Computed properties of NaLaTa2O6 (Fm-3m)

This crystal was modelled from KLaTa2O6 (Fm-3m; itself made from KLaNb2O6 by substitution) by replacing K by Na.

How was it computed?
VASP relaxed the cell in r2SCAN, with PBE PAW potentials (O, Na_pv, La, Ta_pv), a 520 eV cutoff, Gaussian smearing of 0.1 eV. A copy was also relaxed with PBEsol (VASP).

Computing times, on virtual CPUs of a shared Intel Xeon server
Method | k-points | One run
r2SCAN (VASP) | 7×7×7 | 4 min on 1 CPU
PBEsol (VASP) | 7×7×7 | 1.8 min on 1 CPU
SCAN (VASP) | 7×7×7 | 2.4 min on 2 CPUs
One run is the wall time to compute the 10-atom cell from scratch, at fixed geometry with those k-points, plus any analysis of its bands, orbitals and charges, which differs between methods.

A machine-learned potential finds that this structure, once disturbed, distorts and gains at least 21 meV per atom. The density of states is a broadened average over interpolated bands, and can be 20% or more from the value at the Fermi level itself. The k-mesh alone can make changes of about 3% in the density of states, so its trend here is hardly resolved.

Where are the atoms?
The crystal is cubic (Fm-3m). Its primitive cell in JSON:
{"lattice_angstrom": [[0.0, 4.0046, 4.0046], [4.0046, 0.0, 4.0046], [4.0046, 4.0046, 0.0]], "species": ["O", "O", "O", "O", "O", "O", "Na", "La", "Ta", "Ta"], "fractional": [[0.5, 0.5, 0.0], [0.0, 0.0, 0.5], [0.0, 0.5, 0.5], [0.5, 0.0, 0.0], [0.5, 0.0, 0.5], [0.0, 0.5, 0.0], [0.0, 0.0, 0.0], [0.5, 0.5, 0.5], [0.25, 0.25, 0.25], [0.75, 0.75, 0.75]]}

What is known of its stability?
At 0 K, PBEsol finds it unstable, with imaginary vibration at the zone centre (down to 122i cm⁻¹).

What does the calculation predict?
Formation energy (eV/atom): r2SCAN gives −3.018, PBEsol gives −2.847
Volume per atom (Å³): r2SCAN gives 12.84, PBEsol gives 12.72
Bulk modulus (GPa): PBEsol gives 211
Density of states at E_F (states/eV per atom): r2SCAN gives 0.29, PBEsol gives 0.28

It has no band gap in r2SCAN, and the states at the Fermi level are mainly Ta d and La f.